Mo2Nb3N5 (R-3m)

This crystal was modelled from Ti2Nb3N5 (R-3m; itself made from NbN by substitution) by replacing Ti by Ru, then replacing Ru by Mo.

How was it computed?
Structure relaxed by PBE in a DFT program. Relaxed separately: the machine-learned potential PET-MAD-S 1.6.

Computing times, on virtual CPUs of a shared Intel Xeon (Granite Rapids) server
Method | k-points | One run
PBE | 12×12×12 | 3 min on 1 CPU
PET-MAD-S 1.6 | n/a | under 1 s on 1 CPU
One run is the wall time to compute the 10-atom cell from scratch, at fixed geometry with those k-points, plus any analysis of its bands, orbitals and charges, which differs between methods.

A machine-learned potential finds that this structure, once disturbed, distorts and gains at least 133 meV per atom. The density of states is a broadened average over interpolated bands, and can be 20% or more from the value at the Fermi level itself.

What does the calculation predict?
Method | Formation energy (eV/atom) | Volume per atom (Å³) | Bulk modulus (GPa) | Density of states at E_F (states/eV per atom)
PBE | −0.581 | 10.56 | n/a | 0.61
PET-MAD-S 1.6 | −0.734 | 10.56 | 259 | n/a

It has no band gap in PBE, and the states at the Fermi level are mainly Mo d and Nb d.

What is known of its stability?
At 0 K, PET-MAD-S 1.6 finds it unstable, with imaginary vibration at the zone centre (down to 172i cm⁻¹).

Where are the atoms?
data_Mo2Nb3N5
_symmetry_space_group_name_H-M 'R-3m'
_symmetry_Int_Tables_number 166
_cell_length_a 3.13
_cell_length_b 3.13
_cell_length_c 37.348
_cell_angle_alpha 90
_cell_angle_beta 90
_cell_angle_gamma 120
loop_
_atom_site_label
_atom_site_fract_x
_atom_site_fract_y
_atom_site_fract_z
N1 0 0 0.0992
N2 0 0 0.5
N3 0 0 0.3005
Mo1 0 0 0.3986
Nb1 0 0 0.1995
Nb2 0 0 0